Relaxed structures: CsRbNa2S2

In CsRbNa2S2, one Na atom in 8 was replaced by Li, Cd or Pb. All runs used one cell of 24 atoms, in which the atoms and the lattice relaxed.

CsRbNa2S2 (P4mm), relaxed in r2SCAN+rVV10:
{"group": "P4mm", "cell": {"a": 4.715, "c": 7.68}, "sites": [["Cs", "1a", 0, 0, 0.0008], ["Na", "2c", 0, 0.5, 0.3557], ["Rb", "1b", 0.5, 0.5, 0.7031], ["S", "1a", 0, 0, 0.5543], ["S", "1b", 0.5, 0.5, 0.1579]]}

CsRbNa2S2 (P4mm), relaxed in HSE12:
{"group": "P4mm", "cell": {"a": 4.752, "c": 7.744}, "sites": [["Cs", "1a", 0, 0, 0.0027], ["Na", "2c", 0, 0.5, 0.3558], ["Rb", "1b", 0.5, 0.5, 0.6999], ["S", "1a", 0, 0, 0.5547], ["S", "1b", 0.5, 0.5, 0.1585]]}

Li substituting for Na in CsRbNa2S2 (P4mm), 1 in 8, relaxed in r2SCAN:
{"group": "Imm2", "cell": {"a": 9.441, "b": 9.454, "c": 15.407}, "sites": [["Cs", "4d", 0, 0.2488, 0.9992], ["Cs", "4d", 0, 0.2489, 0.4984], ["Li", "2b", 0, 0.5, 0.3231], ["Na", "2a", 0, 0, 0.3217], ["Na", "2a", 0, 0, 0.8213], ["Na", "2b", 0, 0.5, 0.8227], ["Na", "8e", 0.2483, 0.2509, 0.3219], ["Rb", "4c", 0.2465, 0.5, 0.6493], ["Rb", "4c", 0.2476, 0.5, 0.1517], ["S", "4c", 0.2403, 0.5, 0.416], ["S", "4c", 0.249, 0.5, 0.9205], ["S", "4d", 0, 0.2511, 0.7233], ["S", "4d", 0, 0.2587, 0.2259]]}

Li substituting for Na in CsRbNa2S2 (P4mm), 1 in 8, relaxed in PBEsol:
{"group": "Imm2", "cell": {"a": 9.341, "b": 9.35, "c": 15.293}, "sites": [["Cs", "4d", 0, 0.249, 0.4982], ["Cs", "4d", 0, 0.2492, 0.9997], ["Li", "2b", 0, 0.5, 0.3231], ["Na", "2a", 0, 0, 0.3216], ["Na", "2a", 0, 0, 0.8215], ["Na", "2b", 0, 0.5, 0.8228], ["Na", "8e", 0.2485, 0.251, 0.322], ["Rb", "4c", 0.2459, 0.5, 0.6481], ["Rb", "4c", 0.2477, 0.5, 0.151], ["S", "4c", 0.2399, 0.5, 0.4184], ["S", "4c", 0.2489, 0.5, 0.923], ["S", "4d", 0, 0.2513, 0.7211], ["S", "4d", 0, 0.2598, 0.2244]]}

Li substituting for Na in CsRbNa2S2 (P4mm), 1 in 8, relaxed in r2SCAN+rVV10:
{"group": "Imm2", "cell": {"a": 9.371, "b": 9.381, "c": 15.284}, "sites": [["Cs", "4d", 0, 0.2485, 0.9999], ["Cs", "4d", 0, 0.2487, 0.4989], ["Li", "2b", 0, 0.5, 0.3228], ["Na", "2a", 0, 0, 0.3216], ["Na", "2a", 0, 0, 0.8216], ["Na", "2b", 0, 0.5, 0.8228], ["Na", "8e", 0.2485, 0.2508, 0.322], ["Rb", "4c", 0.2467, 0.5, 0.6481], ["Rb", "4c", 0.2482, 0.5, 0.1506], ["S", "4c", 0.2404, 0.5, 0.4169], ["S", "4c", 0.249, 0.5, 0.9213], ["S", "4d", 0, 0.2511, 0.723], ["S", "4d", 0, 0.259, 0.2256]]}

Li substituting for Na in CsRbNa2S2 (P4mm), 1 in 8, relaxed in HSE12:
{"group": "Imm2", "cell": {"a": 9.438, "b": 9.454, "c": 15.415}, "sites": [["Cs", "4d", 0, 0.249, 0.4977], ["Cs", "4d", 0, 0.2493, 0.9987], ["Li", "2b", 0, 0.5, 0.3235], ["Na", "2a", 0, 0, 0.3217], ["Na", "2a", 0, 0, 0.8211], ["Na", "2b", 0, 0.5, 0.8227], ["Na", "8e", 0.2482, 0.251, 0.3219], ["Rb", "4c", 0.2459, 0.5, 0.65], ["Rb", "4c", 0.2471, 0.5, 0.1528], ["S", "4c", 0.2399, 0.5, 0.4162], ["S", "4c", 0.249, 0.5, 0.9208], ["S", "4d", 0, 0.2513, 0.7227], ["S", "4d", 0, 0.2589, 0.2255]]}

Li substituting for Na in CsRbNa2S2 (P4mm), 1 in 8, relaxed in HSE06:
{"group": "Imm2", "cell": {"a": 9.451, "b": 9.468, "c": 15.45}, "sites": [["Cs", "4d", 0, 0.249, 0.4977], ["Cs", "4d", 0, 0.2493, 0.9986], ["Li", "2b", 0, 0.5, 0.3236], ["Na", "2a", 0, 0, 0.3217], ["Na", "2a", 0, 0, 0.821], ["Na", "2b", 0, 0.5, 0.8227], ["Na", "8e", 0.2482, 0.251, 0.3219], ["Rb", "4c", 0.2459, 0.5, 0.6502], ["Rb", "4c", 0.247, 0.5, 0.1529], ["S", "4c", 0.2398, 0.5, 0.4161], ["S", "4c", 0.249, 0.5, 0.9208], ["S", "4d", 0, 0.2513, 0.7227], ["S", "4d", 0, 0.2589, 0.2254]]}

Cd substituting for Na in CsRbNa2S2 (P4mm), 1 in 8, relaxed in r2SCAN:
{"group": "Imm2", "cell": {"a": 9.492, "b": 9.523, "c": 15.652}, "sites": [["Cd", "2b", 0, 0.5, 0.3204], ["Cs", "4d", 0, 0.2478, 0.5001], ["Cs", "4d", 0, 0.2534, 0.9986], ["Na", "2a", 0, 0, 0.3215], ["Na", "2a", 0, 0, 0.8225], ["Na", "2b", 0, 0.5, 0.8222], ["Na", "8e", 0.2481, 0.2512, 0.322], ["Rb", "4c", 0.246, 0.5, 0.6498], ["Rb", "4c", 0.2487, 0, 0.6492], ["S", "4c", 0.2489, 0, 0.4192], ["S", "4c", 0.2496, 0.5, 0.4219], ["S", "4d", 0, 0.2471, 0.2218], ["S", "4d", 0, 0.2486, 0.7246]]}

Cd substituting for Na in CsRbNa2S2 (P4mm), 1 in 8, relaxed in PBEsol:
{"group": "Imm2", "cell": {"a": 9.387, "b": 9.42, "c": 15.55}, "sites": [["Cd", "2a", 0, 0, 0.3209], ["Cs", "4d", 0, 0.2465, 0.9993], ["Cs", "4d", 0, 0.2532, 0.5001], ["Na", "2a", 0, 0, 0.8223], ["Na", "2b", 0, 0.5, 0.3213], ["Na", "2b", 0, 0.5, 0.8224], ["Na", "8e", 0.2486, 0.2491, 0.3221], ["Rb", "4c", 0.2446, 0, 0.6486], ["Rb", "4c", 0.248, 0.5, 0.6489], ["S", "4c", 0.246, 0, 0.4227], ["S", "4c", 0.2493, 0.5, 0.4218], ["S", "4d", 0, 0.2477, 0.2214], ["S", "4d", 0, 0.251, 0.7224]]}

Cd substituting for Na in CsRbNa2S2 (P4mm), 1 in 8, relaxed in r2SCAN+rVV10:
{"group": "Imm2", "cell": {"a": 9.411, "b": 9.451, "c": 15.52}, "sites": [["Cd", "2b", 0, 0.5, 0.3206], ["Cs", "4d", 0, 0.248, 0.5009], ["Cs", "4d", 0, 0.2537, 0.9993], ["Na", "2a", 0, 0, 0.3216], ["Na", "2a", 0, 0, 0.8228], ["Na", "2b", 0, 0.5, 0.8221], ["Na", "8e", 0.2482, 0.2514, 0.3221], ["Rb", "4c", 0.2462, 0.5, 0.6488], ["Rb", "4c", 0.2486, 0, 0.6478], ["S", "4c", 0.2488, 0, 0.4199], ["S", "4c", 0.2499, 0.5, 0.4229], ["S", "4d", 0, 0.2476, 0.2212], ["S", "4d", 0, 0.2486, 0.7241]]}

Cd substituting for Na in CsRbNa2S2 (P4mm), 1 in 8, relaxed in HSE06:
{"group": "Imm2", "cell": {"a": 9.508, "b": 9.551, "c": 15.72}, "sites": [["Cd", "2b", 0, 0.5, 0.3195], ["Cs", "4d", 0, 0.2472, 0.4994], ["Cs", "4d", 0, 0.2533, 0.9988], ["Na", "2a", 0, 0, 0.3215], ["Na", "2a", 0, 0, 0.8226], ["Na", "2b", 0, 0.5, 0.8224], ["Na", "8e", 0.2488, 0.2504, 0.322], ["Rb", "4c", 0.2453, 0.5, 0.6503], ["Rb", "4c", 0.2467, 0, 0.6499], ["S", "4c", 0.247, 0.5, 0.4209], ["S", "4c", 0.2494, 0, 0.4199], ["S", "4d", 0, 0.2489, 0.724], ["S", "4d", 0, 0.2493, 0.2223]]}

Pb substituting for Na in CsRbNa2S2 (P4mm), 1 in 8, spin-polarized, relaxed in r2SCAN:
{"group": "Imm2", "cell": {"a": 9.792, "b": 9.864, "c": 15.089}, "sites": [["Cs", "4d", 0, 0.2572, 0.0052], ["Cs", "4d", 0, 0.2696, 0.4922], ["Na", "2a", 0, 0, 0.3396], ["Na", "2a", 0, 0, 0.8217], ["Na", "2b", 0, 0.5, 0.8224], ["Na", "8e", 0.2443, 0.2547, 0.823], ["Pb", "2b", 0, 0.5, 0.2974], ["Rb", "4c", 0.2192, 0, 0.6412], ["Rb", "4c", 0.2422, 0, 0.1535], ["S", "4c", 0.2382, 0, 0.9152], ["S", "4c", 0.245, 0.5, 0.9231], ["S", "4d", 0, 0.2201, 0.2331], ["S", "4d", 0, 0.2529, 0.7227]]}

Pb substituting for Na in CsRbNa2S2 (P4mm), 1 in 8, spin-polarized, relaxed in PBEsol:
{"group": "Imm2", "cell": {"a": 9.606, "b": 9.666, "c": 15.177}, "sites": [["Cs", "4d", 0, 0.2555, 0.0033], ["Cs", "4d", 0, 0.2599, 0.4961], ["Na", "2a", 0, 0, 0.3338], ["Na", "2a", 0, 0, 0.8207], ["Na", "2b", 0, 0.5, 0.8224], ["Na", "8e", 0.2451, 0.2545, 0.8225], ["Pb", "2b", 0, 0.5, 0.3088], ["Rb", "4c", 0.2289, 0, 0.6425], ["Rb", "4c", 0.2455, 0, 0.1505], ["S", "4c", 0.2401, 0, 0.9194], ["S", "4c", 0.2465, 0.5, 0.9248], ["S", "4d", 0, 0.2268, 0.2272], ["S", "4d", 0, 0.2521, 0.7209]]}

Pb substituting for Na in CsRbNa2S2 (P4mm), 1 in 8, spin-polarized, relaxed in r2SCAN+rVV10:
{"group": "Imm2", "cell": {"a": 9.697, "b": 9.772, "c": 14.995}, "sites": [["Cs", "4d", 0, 0.257, 0.0052], ["Cs", "4d", 0, 0.2682, 0.4931], ["Na", "2a", 0, 0, 0.3395], ["Na", "2a", 0, 0, 0.8212], ["Na", "2b", 0, 0.5, 0.8223], ["Na", "8e", 0.2447, 0.2549, 0.8231], ["Pb", "2b", 0, 0.5, 0.2982], ["Rb", "4c", 0.2207, 0, 0.6414], ["Rb", "4c", 0.243, 0, 0.1519], ["S", "4c", 0.2381, 0, 0.9163], ["S", "4c", 0.2453, 0.5, 0.9238], ["S", "4d", 0, 0.2198, 0.2319], ["S", "4d", 0, 0.2529, 0.7223]]}

Pb substituting for Na in CsRbNa2S2 (P4mm), 1 in 8, spin-polarized, relaxed in HSE12:
{"group": "Imm2", "cell": {"a": 9.818, "b": 9.881, "c": 15.048}, "sites": [["Cs", "4d", 0, 0.259, 0.0056], ["Cs", "4d", 0, 0.272, 0.4912], ["Na", "2a", 0, 0, 0.34], ["Na", "2a", 0, 0, 0.8233], ["Na", "2b", 0, 0.5, 0.8218], ["Na", "8e", 0.2436, 0.2548, 0.823], ["Pb", "2b", 0, 0.5, 0.296], ["Rb", "4c", 0.2152, 0, 0.6409], ["Rb", "4c", 0.24, 0, 0.1545], ["S", "4c", 0.2393, 0, 0.9148], ["S", "4c", 0.2441, 0.5, 0.9235], ["S", "4d", 0, 0.2204, 0.2337], ["S", "4d", 0, 0.2525, 0.7218]]}

Pb substituting for Na in CsRbNa2S2 (P4mm), 1 in 8, spin-polarized, relaxed in HSE06:
{"group": "Imm2", "cell": {"a": 9.828, "b": 9.891, "c": 15.091}, "sites": [["Cs", "4d", 0, 0.2283, 0.4913], ["Cs", "4d", 0, 0.2405, 0.0057], ["Na", "2a", 0, 0, 0.8217], ["Na", "2b", 0, 0.5, 0.3396], ["Na", "2b", 0, 0.5, 0.8235], ["Na", "8e", 0.2437, 0.2454, 0.823], ["Pb", "2a", 0, 0, 0.2965], ["Rb", "4c", 0.2152, 0.5, 0.641], ["Rb", "4c", 0.2401, 0.5, 0.1546], ["S", "4c", 0.2395, 0.5, 0.915], ["S", "4c", 0.2442, 0, 0.9233], ["S", "4d", 0, 0.2476, 0.7217], ["S", "4d", 0, 0.2794, 0.2335]]}
